Relaxed structures from a DFT study of InP (F-43m) with C on 6.25% of the In sites (1.2×10²¹ cm⁻³); periodic array of neutral dopants, at the undoped r2SCAN+rVV10 lattice

They can include metastable forms, forms that only their symmetry keeps from distorting, and reference structures, such as a clean host or a free molecule. Many lattices were held, and may come from another functional.

A doped cell (In15CP16, net moment 1 μB), relaxed in r2SCAN on the undoped crystal's lattice:
{"group": "R3m", "cell": {"a": 16.647, "c": 10.194}, "sites": [["C", "3a", 0, 0, 0.0678], ["In", "9b", 0.0802, 0.1604, 0.6695], ["In", "9b", 0.1613, 0.0806, 0.3321], ["In", "9b", 0.168, 0.3361, 0.3365], ["In", "18c", 0.0037, 0.2427, 0.9995], ["P", "3a", 0, 0, 0.7679], ["P", "9b", 0.0844, 0.1689, 0.4186], ["P", "9b", 0.1294, 0.0647, 0.0807], ["P", "9b", 0.1688, 0.3376, 0.0841], ["P", "18c", 0.0059, 0.2551, 0.7493]]}

A doped cell (In15CP16), relaxed in r2SCAN on the undoped crystal's lattice:
{"group": "I-43m", "cell": {"a": 11.771}, "sites": [["C", "2a", 0, 0, 0], ["In", "6b", 0, 0, 0.5], ["In", "24g", 0.0027, 0.2417, 0.7583], ["P", "8c", 0.0995, 0.0995, 0.0995], ["P", "24g", 0.1228, 0.3711, 0.3711]]}
